Computed properties of In5GaAlN7 (R3m)

The starting structure is that of InN (F-43m), with 1/7 of the In replaced by Ga and 1/7 of the In replaced by Al in one ordered arrangement.

Method
We optimised the atoms and lattice with plane-wave PBE, keeping the symmetry. We then ran the hybrid HSE06+D3(BJ)-ATM on the result. For comparison we relaxed it with the machine-learned potential MACE-MPA-0.

Computing times, on virtual CPUs of a shared Intel Xeon (Granite Rapids) server
Method | k-points | One run
PBE | 8×8×8 | 4.2 min on 1 CPU
r2SCAN | 8×8×8 | 4.8 min on 1 CPU
HSE06+D3(BJ)-ATM | 4×4×4 | 2.6 min on 4 CPUs
MACE-MPA-0 | n/a | under 1 s on 1 CPU
One run is the wall time to compute the 14-atom cell from scratch, at fixed geometry with those k-points, plus any analysis of its bands, orbitals and charges, which differs between methods.

Structure
data_In5GaAlN7
_symmetry_space_group_name_H-M 'R3m'
_symmetry_Int_Tables_number 160
_cell_length_a 3.452
_cell_length_b 3.452
_cell_length_c 59.626
_cell_angle_alpha 90
_cell_angle_beta 90
_cell_angle_gamma 120
loop_
_atom_site_label
_atom_site_fract_x
_atom_site_fract_y
_atom_site_fract_z
N1 0 0 0.0326
N2 0 0 0.7491
N3 0 0 0.4661
N4 0 0 0.1753
N5 0 0 0.8917
N6 0 0 0.6082
N7 0 0 0.3256
Al1 0 0 0.0011
Ga1 0 0 0.1426
In1 0 0 0.7127
In2 0 0 0.4293
In3 0 0 0.8553
In4 0 0 0.5718
In5 0 0 0.2885

Stability
At 0 K, PBE finds no imaginary vibration at the zone centre.

Properties
Property | Method and value
Band gap (eV) | PBE gives 0.00, HSE06+D3(BJ)-ATM gives 0.90
Formation energy (eV/atom) | PBE gives −0.085, MACE-MPA-0 gives −0.171
Volume per atom (Å³) | PBE gives 14.65, MACE-MPA-0 gives 14.67
Bulk modulus (GPa) | PBE gives 134, MACE-MPA-0 gives 124
Shear modulus (GPa) | PBE gives 59, MACE-MPA-0 gives 53

It has no band gap in PBE. The tight-binding model GFN1-xTB disagrees on the volume per atom, giving 15.89 Å³.